Relaxed structures: Ag5CuAl4

In Ag5CuAl4, one Ag atom in 20 (site 4 of 5) was replaced by Mg, Zn or Au. All runs used one cell of 40 atoms, in which the atoms and the lattice relaxed.

Ag5CuAl4 (Pm), relaxed in r2SCAN:
{"group": "Pm", "cell": {"a": 2.862, "b": 4.524, "c": 12.318, "beta": 96.46}, "sites": [["Ag", "1a", 0.7375, 0, 0.4723], ["Ag", "1a", 0.9399, 0, 0.8772], ["Ag", "1b", 0.0619, 0.5, 0.1256], ["Ag", "1b", 0.6633, 0.5, 0.3305], ["Ag", "1b", 0.865, 0.5, 0.7298], ["Al", "1a", 0.1244, 0, 0.2516], ["Al", "1a", 0.3388, 0, 0.6754], ["Al", "1b", 0.2635, 0.5, 0.5277], ["Al", "1b", 0.4705, 0.5, 0.9399], ["Cu", "1a", 0.5352, 0, 0.07]]}

Ag5CuAl4 (Pm), relaxed in HSEsol:
{"group": "Pm", "cell": {"a": 2.851, "b": 4.499, "c": 12.263, "beta": 96.52}, "sites": [["Ag", "1a", 0.7364, 0, 0.472], ["Ag", "1a", 0.9398, 0, 0.8768], ["Ag", "1b", 0.0623, 0.5, 0.1263], ["Ag", "1b", 0.6635, 0.5, 0.3302], ["Ag", "1b", 0.865, 0.5, 0.7296], ["Al", "1a", 0.1258, 0, 0.2528], ["Al", "1a", 0.3397, 0, 0.6765], ["Al", "1b", 0.2621, 0.5, 0.5264], ["Al", "1b", 0.4705, 0.5, 0.9401], ["Cu", "1a", 0.5349, 0, 0.0693]]}

Ag5CuAl4 (Pm), relaxed in HSE06:
{"group": "Pm", "cell": {"a": 2.878, "b": 4.55, "c": 12.419, "beta": 96.37}, "sites": [["Ag", "1a", 0.7371, 0, 0.4722], ["Ag", "1a", 0.9402, 0, 0.8767], ["Ag", "1b", 0.0618, 0.5, 0.1262], ["Ag", "1b", 0.6628, 0.5, 0.3304], ["Ag", "1b", 0.865, 0.5, 0.7294], ["Al", "1a", 0.1252, 0, 0.2526], ["Al", "1a", 0.3396, 0, 0.6757], ["Al", "1b", 0.2623, 0.5, 0.527], ["Al", "1b", 0.4709, 0.5, 0.9401], ["Cu", "1a", 0.535, 0, 0.0696]]}

Mg substituting for Ag (site 4 of 5) in Ag5CuAl4 (Pm), 1 in 20, relaxed in r2SCAN:
40
Lattice="4.5229 -5.7413 0.0059 -4.5229 -5.7413 0.0059 0 4.3184 -12.2583" pbc="T T T"
Cu 0 -5.733 -11.408
Cu -0.006 -2.859 -11.39
Cu 0 0.008 -11.413
Cu 0.006 2.882 -11.395
Ag -2.261 -4.299 -10.692
Ag 2.261 -4.299 -10.725
Ag -2.261 -1.424 -10.697
Ag 2.261 -1.423 -10.733
Al -0.056 -7.143 -9.182
Al 0.057 -4.313 -9.186
Al 0.056 -1.402 -9.188
Al -0.057 1.428 -9.192
Mg -2.261 -2.86 -8.269
Ag -2.261 -5.689 -8.189
Ag 2.261 -2.861 -8.199
Ag -2.261 -0.033 -8.192
Ag 0.042 -8.595 -6.506
Ag -0.042 -2.853 -6.512
Ag -0.001 -5.726 -6.444
Ag 0.001 0.015 -6.45
Al 2.261 -4.282 -5.79
Al 2.261 -1.438 -5.794
Al -2.261 -4.299 -5.714
Al -2.261 -1.417 -5.715
Al -0.011 -10.045 -3.955
Al -0.01 -7.179 -3.963
Al 0.011 -4.304 -3.961
Al 0.01 -1.438 -3.969
Ag -2.261 -5.738 -3.304
Ag 2.261 -5.747 -3.289
Ag -2.261 -2.874 -3.268
Ag 2.261 -2.871 -3.322
Ag -0.011 -8.611 -1.491
Ag -0.005 -5.746 -1.498
Ag 0.011 -2.87 -1.496
Ag 0.005 -0.005 -1.504
Al -2.261 -7.178 -0.714
Al 2.261 -7.183 -0.732
Al -2.261 -4.308 -0.737
Al 2.261 -4.309 -0.746

Mg substituting for Ag (site 4 of 5) in Ag5CuAl4 (Pm), 1 in 20, relaxed in PBEsol:
40
Lattice="4.4941 -5.7389 0.0063 -4.4941 -5.7389 0.0063 0 4.3176 -12.1432" pbc="T T T"
Cu 0 -5.73 -11.3
Cu -0.008 -2.856 -11.28
Cu 0 0.009 -11.306
Cu 0.008 2.883 -11.286
Ag -2.247 -4.298 -10.594
Ag 2.247 -4.296 -10.627
Ag -2.247 -1.42 -10.599
Ag 2.247 -1.421 -10.635
Al -0.062 -7.136 -9.08
Al 0.063 -4.313 -9.084
Al 0.062 -1.397 -9.087
Al -0.063 1.426 -9.091
Mg -2.247 -2.857 -8.204
Ag -2.247 -5.683 -8.117
Ag 2.247 -2.857 -8.13
Ag -2.247 -0.032 -8.12
Ag 0.042 -8.593 -6.438
Ag -0.001 -5.726 -6.375
Ag -0.042 -2.854 -6.445
Ag 0.001 0.013 -6.382
Al 2.247 -4.282 -5.76
Al 2.247 -1.438 -5.763
Al -2.247 -4.299 -5.674
Al -2.247 -1.417 -5.674
Al -0.012 -10.04 -3.895
Al -0.011 -7.176 -3.902
Al 0.012 -4.302 -3.901
Al 0.011 -1.437 -3.908
Ag -2.247 -5.736 -3.282
Ag 2.247 -5.746 -3.267
Ag 2.247 -2.87 -3.303
Ag -2.247 -2.873 -3.24
Ag -0.013 -8.607 -1.472
Ag -0.005 -5.744 -1.48
Ag 0.013 -2.868 -1.478
Ag 0.005 -0.005 -1.486
Al -2.247 -7.175 -0.717
Al 2.247 -7.179 -0.735
Al -2.247 -4.306 -0.741
Al 2.247 -4.307 -0.75

Mg substituting for Ag (site 4 of 5) in Ag5CuAl4 (Pm), 1 in 20, relaxed in HSE06:
40
Lattice="4.5471 -5.7734 0.0089 -4.5471 -5.7734 0.0089 0 4.349 -12.369" pbc="T T T"
Cu 0 -5.759 -11.51
Cu -0.006 -2.869 -11.495
Cu 0 0.014 -11.519
Cu 0.006 2.904 -11.504
Ag -2.274 -4.318 -10.777
Ag 2.274 -4.319 -10.81
Ag -2.274 -1.426 -10.785
Ag 2.274 -1.425 -10.821
Al 0.06 -4.331 -9.254
Al 0.058 -1.405 -9.258
Al -0.06 1.443 -9.263
Al -0.058 -7.179 -9.249
Ag -2.274 -5.714 -8.26
Mg -2.274 -2.87 -8.345
Ag 2.274 -2.872 -8.274
Ag -2.274 -0.029 -8.265
Ag 0.041 -8.637 -6.565
Ag -0.041 -2.864 -6.574
Ag -0.001 -5.753 -6.499
Ag 0.001 0.021 -6.508
Al 2.274 -1.442 -5.854
Al -2.274 -4.315 -5.764
Al 2.274 -4.303 -5.848
Al -2.274 -1.423 -5.765
Al -0.012 -10.101 -3.98
Al -0.01 -7.219 -3.99
Al 0.012 -4.327 -3.989
Al 0.01 -1.446 -3.999
Ag 2.274 -2.887 -3.356
Ag -2.274 -5.769 -3.336
Ag 2.274 -5.78 -3.317
Ag -2.274 -2.891 -3.29
Ag -0.014 -8.66 -1.505
Ag -0.006 -5.779 -1.515
Ag 0.014 -2.886 -1.514
Ag 0.006 -0.006 -1.524
Al -2.274 -7.219 -0.713
Al 2.274 -7.225 -0.733
Al -2.274 -4.331 -0.738
Al 2.274 -4.335 -0.748

Zn substituting for Ag (site 4 of 5) in Ag5CuAl4 (Pm), 1 in 20, relaxed in r2SCAN:
40
Lattice="4.5048 -5.7367 0.0059 -4.5048 -5.7367 0.0059 0 4.315 -12.2161" pbc="T T T"
Cu -0.002 2.878 -11.354
Cu -0.001 -5.723 -11.343
Cu 0.002 -2.858 -11.348
Cu 0.001 0.013 -11.349
Ag 2.252 -4.302 -10.662
Ag -2.252 -1.433 -10.655
Ag 2.252 -1.416 -10.675
Ag -2.252 -4.283 -10.643
Al -0.011 -7.156 -9.122
Al 0.012 -4.288 -9.124
Al 0.011 -1.419 -9.128
Al -0.012 1.449 -9.13
Zn -2.252 -2.858 -8.262
Ag -2.252 -5.67 -8.151
Ag 2.252 -2.858 -8.177
Ag -2.252 -0.048 -8.156
Ag 0.063 -8.588 -6.542
Ag -0.063 -2.851 -6.547
Ag 0 -5.722 -6.398
Ag 0 0.014 -6.404
Al 2.252 -4.271 -5.775
Al 2.252 -1.445 -5.782
Al -2.252 -4.281 -5.744
Al -2.252 -1.433 -5.749
Al -0.006 -10.037 -3.954
Al -0.005 -7.175 -3.962
Al 0.006 -4.3 -3.959
Al 0.005 -1.439 -3.968
Ag -2.252 -5.735 -3.292
Ag 2.252 -5.744 -3.284
Ag -2.252 -2.872 -3.286
Ag 2.252 -2.871 -3.311
Ag -0.003 -8.606 -1.488
Ag -0.001 -5.74 -1.484
Ag 0.003 -2.869 -1.494
Ag 0.001 -0.003 -1.49
Al -2.252 -7.177 -0.716
Al 2.252 -7.179 -0.721
Al -2.252 -4.307 -0.721
Al 2.252 -4.302 -0.727

Zn substituting for Ag (site 4 of 5) in Ag5CuAl4 (Pm), 1 in 20, relaxed in PBEsol:
40
Lattice="4.4745 -5.7364 0.0058 -4.4745 -5.7364 0.0058 0 4.3147 -12.0938" pbc="T T T"
Cu -0.001 -5.723 -11.23
Cu 0.002 -2.861 -11.233
Cu 0.001 0.014 -11.236
Cu -0.002 2.876 -11.239
Ag 2.237 -4.303 -10.559
Ag 2.237 -1.414 -10.574
Ag -2.237 -4.281 -10.533
Ag -2.237 -1.434 -10.548
Al -0.018 -7.154 -9.017
Al 0.018 -4.293 -9.017
Al 0.018 -1.418 -9.023
Al -0.018 1.444 -9.023
Zn -2.237 -2.857 -8.185
Ag -2.237 -5.675 -8.075
Ag 2.237 -2.857 -8.106
Ag -2.237 -0.044 -8.08
Ag 0.061 -8.588 -6.472
Ag -0.061 -2.851 -6.478
Ag 0 -5.723 -6.325
Ag 0 0.014 -6.331
Al -2.237 -4.28 -5.706
Al 2.237 -4.269 -5.74
Al -2.237 -1.434 -5.709
Al 2.237 -1.446 -5.747
Al -0.007 -10.036 -3.891
Al -0.005 -7.175 -3.899
Al 0.007 -4.3 -3.897
Al 0.005 -1.438 -3.904
Ag -2.237 -5.734 -3.27
Ag 2.237 -5.744 -3.26
Ag -2.237 -2.872 -3.26
Ag 2.237 -2.87 -3.288
Ag -0.004 -8.605 -1.471
Ag -0.001 -5.74 -1.466
Ag 0.004 -2.869 -1.477
Ag 0.001 -0.003 -1.472
Al -2.237 -7.176 -0.719
Al 2.237 -7.177 -0.724
Al -2.237 -4.305 -0.725
Al 2.237 -4.298 -0.73

Zn substituting for Ag (site 4 of 5) in Ag5CuAl4 (Pm), 1 in 20, relaxed in HSE06:
40
Lattice="4.5276 -5.7737 0.0075 -4.5276 -5.7737 0.0075 0 4.3462 -12.3238" pbc="T T T"
Cu 0.001 -2.875 -11.453
Cu 0.001 0.016 -11.456
Cu -0.001 2.898 -11.46
Cu -0.001 -5.757 -11.448
Ag 2.264 -1.422 -10.764
Ag -2.264 -4.31 -10.728
Ag 2.264 -4.327 -10.747
Ag -2.264 -1.437 -10.743
Al -0.018 -7.198 -9.192
Al 0.019 -4.317 -9.195
Al 0.018 -1.424 -9.2
Al -0.019 1.457 -9.202
Zn -2.264 -2.873 -8.345
Ag 2.264 -2.874 -8.25
Ag -2.264 -5.704 -8.219
Ag -2.264 -0.046 -8.225
Ag 0.064 -8.64 -6.601
Ag -0.064 -2.866 -6.608
Ag 0.001 0.017 -6.455
Ag -0.001 -5.756 -6.448
Al -2.264 -4.305 -5.791
Al 2.264 -4.295 -5.832
Al 2.264 -1.454 -5.84
Al -2.264 -1.44 -5.795
Al -0.007 -10.101 -3.98
Al -0.005 -7.221 -3.99
Al 0.007 -4.328 -3.987
Al 0.005 -1.448 -3.997
Ag -2.264 -5.771 -3.322
Ag 2.264 -5.781 -3.311
Ag -2.264 -2.891 -3.309
Ag 2.264 -2.89 -3.344
Ag -0.006 -8.661 -1.506
Ag -0.002 -5.777 -1.502
Ag 0.006 -2.887 -1.514
Ag 0.002 -0.003 -1.509
Al -2.264 -7.222 -0.719
Al 2.264 -7.226 -0.724
Al -2.264 -4.331 -0.726
Al 2.264 -4.329 -0.732

Au substituting for Ag (site 4 of 5) in Ag5CuAl4 (Pm), 1 in 20, relaxed in r2SCAN:
40
Lattice="4.5181 -5.7351 0.0076 -4.5181 -5.7351 0.0076 0 4.3174 -12.2304" pbc="T T T"
Cu 0 -5.719 -11.353
Cu 0 -2.855 -11.368
Cu 0 0.016 -11.36
Cu 0 2.88 -11.375
Ag -2.259 -4.287 -10.699
Ag 2.259 -4.281 -10.684
Ag -2.259 -1.414 -10.703
Ag 2.259 -1.419 -10.688
Al 0.025 -7.166 -9.131
Al -0.025 -4.281 -9.133
Al -0.025 -1.431 -9.138
Al 0.025 1.454 -9.141
Ag 2.259 -5.695 -8.185
Au -2.259 -2.854 -8.153
Ag 2.259 -2.852 -8.187
Ag 2.259 -0.011 -8.193
Ag 0 0.007 -6.453
Ag -0.032 -8.596 -6.405
Ag 0 -5.728 -6.445
Ag 0.032 -2.861 -6.413
Al -2.259 -4.289 -5.804
Al 2.259 -4.303 -5.757
Al -2.259 -1.427 -5.808
Al 2.259 -1.413 -5.761
Al 0.004 -10.036 -3.956
Al 0.004 -7.164 -3.959
Al -0.004 -4.301 -3.963
Al -0.004 -1.429 -3.966
Ag -2.259 -5.734 -3.291
Ag 2.259 -5.729 -3.294
Ag -2.259 -2.863 -3.332
Ag 2.259 -2.864 -3.288
Ag 0.008 -8.604 -1.494
Ag 0.001 -5.735 -1.49
Ag -0.008 -2.869 -1.501
Ag -0.001 0 -1.498
Al -2.259 -7.17 -0.734
Al 2.259 -7.168 -0.731
Al -2.259 -4.298 -0.733
Al 2.259 -4.302 -0.729

Au substituting for Ag (site 4 of 5) in Ag5CuAl4 (Pm), 1 in 20, relaxed in PBEsol:
40
Lattice="4.4879 -5.7493 -0.0037 -4.4879 -5.7493 -0.0037 0 4.3041 -12.0646" pbc="T T T"
Cu 0 -5.756 -11.217
Cu 0.001 -2.886 -11.225
Cu 0 -0.007 -11.213
Cu -0.001 2.863 -11.221
Ag -2.244 -4.319 -10.571
Ag 2.244 -4.314 -10.561
Ag -2.244 -1.441 -10.569
Ag 2.244 -1.445 -10.559
Al 0.02 -7.205 -9.008
Al -0.02 -4.315 -9.004
Al -0.02 -1.456 -9.004
Al 0.02 1.434 -9.001
Ag 2.244 -5.73 -8.098
Au -2.244 -2.88 -8.061
Ag 2.244 -2.879 -8.094
Ag 2.244 -0.029 -8.094
Ag 0.001 -5.752 -6.366
Ag -0.001 -0.003 -6.362
Ag -0.029 -8.627 -6.331
Ag 0.029 -2.878 -6.327
Al -2.244 -4.316 -5.755
Al -2.244 -1.438 -5.754
Al 2.244 -4.323 -5.717
Al 2.244 -1.429 -5.714
Al 0.003 -10.068 -3.901
Al 0.003 -7.188 -3.898
Al -0.003 -4.319 -3.897
Al -0.003 -1.438 -3.894
Ag -2.244 -5.754 -3.269
Ag 2.244 -5.75 -3.274
Ag -2.244 -2.876 -3.307
Ag 2.244 -2.878 -3.263
Ag 0.008 -8.626 -1.488
Ag 0.002 -5.749 -1.478
Ag -0.008 -2.876 -1.484
Ag -0.002 0 -1.474
Al -2.244 -7.186 -0.753
Al 2.244 -7.184 -0.751
Al -2.244 -4.309 -0.747
Al 2.244 -4.31 -0.742

Au substituting for Ag (site 4 of 5) in Ag5CuAl4 (Pm), 1 in 20, relaxed in HSEsol:
40
Lattice="4.4919 -5.7185 0.0062 -4.4919 -5.7185 0.0062 0 4.3019 -12.1647" pbc="T T T"
Cu 0 -5.704 -11.303
Cu 0 -2.85 -11.317
Cu 0 0.014 -11.31
Cu 0 2.868 -11.323
Ag -2.246 -4.277 -10.633
Ag 2.246 -4.272 -10.619
Ag -2.246 -1.415 -10.635
Ag 2.246 -1.42 -10.623
Al 0.024 -7.145 -9.068
Al -0.024 -4.271 -9.07
Al -0.024 -1.427 -9.075
Al 0.024 1.448 -9.076
Ag 2.246 -0.008 -8.151
Ag 2.246 -5.685 -8.146
Au -2.246 -2.848 -8.115
Ag 2.246 -2.846 -8.146
Ag -0.026 -8.57 -6.379
Ag 0 -5.711 -6.411
Ag 0.026 -2.852 -6.385
Ag 0 0.008 -6.417
Al -2.246 -4.279 -5.792
Al -2.246 -1.42 -5.795
Al 2.246 -4.288 -5.747
Al 2.246 -1.41 -5.749
Al 0.004 -10.01 -3.923
Al 0.004 -7.146 -3.925
Al -0.004 -4.291 -3.929
Al -0.004 -1.427 -3.931
Ag -2.246 -5.721 -3.276
Ag 2.246 -5.713 -3.281
Ag -2.246 -2.856 -3.322
Ag 2.246 -2.858 -3.277
Ag 0.008 -8.58 -1.494
Ag 0.002 -5.719 -1.488
Ag -0.008 -2.862 -1.5
Ag -0.002 0 -1.494
Al -2.246 -7.15 -0.731
Al 2.246 -7.148 -0.73
Al -2.246 -4.288 -0.729
Al 2.246 -4.29 -0.724

Au substituting for Ag (site 4 of 5) in Ag5CuAl4 (Pm), 1 in 20, relaxed in HSE06:
40
Lattice="4.542 -5.7612 0.0123 -4.542 -5.7612 0.0123 0 4.3469 -12.3482" pbc="T T T"
Cu 0 -5.735 -11.46
Cu 0 -2.86 -11.478
Cu 0 0.026 -11.472
Cu 0 2.902 -11.49
Ag -2.271 -4.297 -10.784
Ag 2.271 -4.292 -10.769
Ag -2.271 -1.414 -10.79
Ag 2.271 -1.418 -10.776
Al 0.028 -7.188 -9.197
Al -0.029 -4.289 -9.202
Al -0.028 -1.427 -9.21
Al 0.029 1.473 -9.215
Ag 2.271 -5.717 -8.256
Ag 2.271 -2.857 -8.26
Ag 2.271 0.001 -8.268
Au -2.271 -2.859 -8.227
Ag -0.028 -8.63 -6.466
Ag 0 -5.749 -6.499
Ag 0.028 -2.869 -6.478
Ag 0 0.012 -6.511
Al -2.271 -4.303 -5.87
Al -2.271 -1.426 -5.878
Al 2.271 -4.316 -5.815
Al 2.271 -1.415 -5.822
Al 0.004 -10.08 -3.983
Al 0.004 -7.194 -3.988
Al -0.004 -4.319 -3.996
Al -0.004 -1.433 -4.001
Ag -2.271 -2.873 -3.373
Ag -2.271 -5.758 -3.317
Ag 2.271 -5.752 -3.323
Ag 2.271 -2.875 -3.317
Ag 0.011 -8.644 -1.51
Ag 0.002 -5.762 -1.507
Ag -0.011 -2.883 -1.522
Ag -0.002 0 -1.519
Al -2.271 -7.205 -0.729
Al 2.271 -7.202 -0.727
Al -2.271 -4.32 -0.729
Al 2.271 -4.322 -0.725
